Relaxed structures: In5N4As

Films of In5N4As with (100) faces were cut to different thicknesses. Each has the bulk's composition, and bare surfaces. Indices refer to the conventional cell of the ordered crystal (Imm2). The in-plane lattice was held at the bulk's, and all atoms relaxed.

The (100) surface of In5N4As (Imm2), 3.7 Å film, relaxed in PBE:
20
Lattice="5.2763 0 0 0 18.7968 0 0 0 14.8304" pbc="T T F"
As 1.501 0 5.095
In 2.462 2.047 6.426
In 2.462 16.75 6.426
N 1.564 3.924 6.541
N 1.564 14.873 6.541
In 5.005 0 7.048
In 2.422 5.705 7.207
N 1.512 7.584 7.181
N 1.512 11.213 7.181
In 2.422 13.091 7.207
N 4.15 1.814 7.649
In 5.06 3.693 7.623
In 5.06 15.104 7.623
N 4.15 16.982 7.649
In 2.367 9.398 7.783
N 4.202 5.475 8.29
N 4.202 13.322 8.29
In 5.1 7.351 8.404
In 5.1 11.445 8.404
As 4.139 9.398 9.735

The (100) surface of In5N4As (Imm2), 5.5 Å film, relaxed in PBE:
30
Lattice="5.2763 0 0 0 18.7968 0 0 0 16.6607" pbc="T T F"
As 1.242 0 5.862
N 1.36 7.406 6.46
In 2.03 9.398 6.535
N 1.36 11.391 6.46
N 1.492 3.846 6.575
N 1.492 14.951 6.575
In 2.595 2.066 6.708
In 2.529 5.668 6.719
In 2.529 13.129 6.719
In 2.595 16.731 6.708
In 5.238 0 8.33
N 4.101 1.929 8.33
In 0.122 3.751 8.33
N 4.095 5.537 8.33
In 0.151 7.25 8.33
As 4.012 9.398 8.33
In 0.151 11.546 8.33
N 4.095 13.26 8.33
In 0.122 15.046 8.33
N 4.101 16.868 8.33
In 2.529 5.668 9.942
In 2.529 13.129 9.942
In 2.595 2.066 9.953
In 2.595 16.731 9.953
N 1.492 3.846 10.086
In 2.03 9.398 10.126
N 1.492 14.951 10.086
N 1.36 7.406 10.2
N 1.36 11.391 10.2
As 1.242 0 10.799

The (100) surface of In5N4As (Imm2), 7.3 Å film, relaxed in PBE:
40
Lattice="5.2763 0 0 0 18.7968 0 0 0 18.4911" pbc="T T F"
As 1.253 0 5.608
N 1.484 3.901 6.577
N 1.347 7.409 6.614
N 1.347 11.388 6.614
N 1.484 14.896 6.577
In 2.499 2.067 6.653
In 2.011 9.398 6.706
In 2.499 16.73 6.653
In 2.548 5.695 6.871
In 2.548 13.102 6.871
In 5.077 0 7.93
N 4.052 1.969 8.164
In 0.084 3.762 8.213
In 0.084 15.035 8.213
N 4.052 16.828 8.164
N 4.077 5.544 8.41
In 0.163 7.251 8.44
As 4 9.398 8.41
In 0.163 11.545 8.44
N 4.077 13.252 8.41
As 1.362 0 10.082
In 2.801 2.147 10.051
N 1.439 3.854 10.081
N 1.439 14.943 10.081
In 2.801 16.65 10.051
In 2.722 5.636 10.279
N 1.414 7.429 10.327
N 1.414 11.367 10.327
In 2.722 13.16 10.279
In 2.438 9.398 10.561
In 5.186 3.703 11.62
In 5.186 15.093 11.62
In 4.649 0 11.785
In 5.137 7.332 11.839
In 5.137 11.465 11.839
N 3.985 1.989 11.877
N 4.122 5.498 11.914
N 4.122 13.299 11.914
N 3.985 16.808 11.877
As 3.891 9.398 12.883
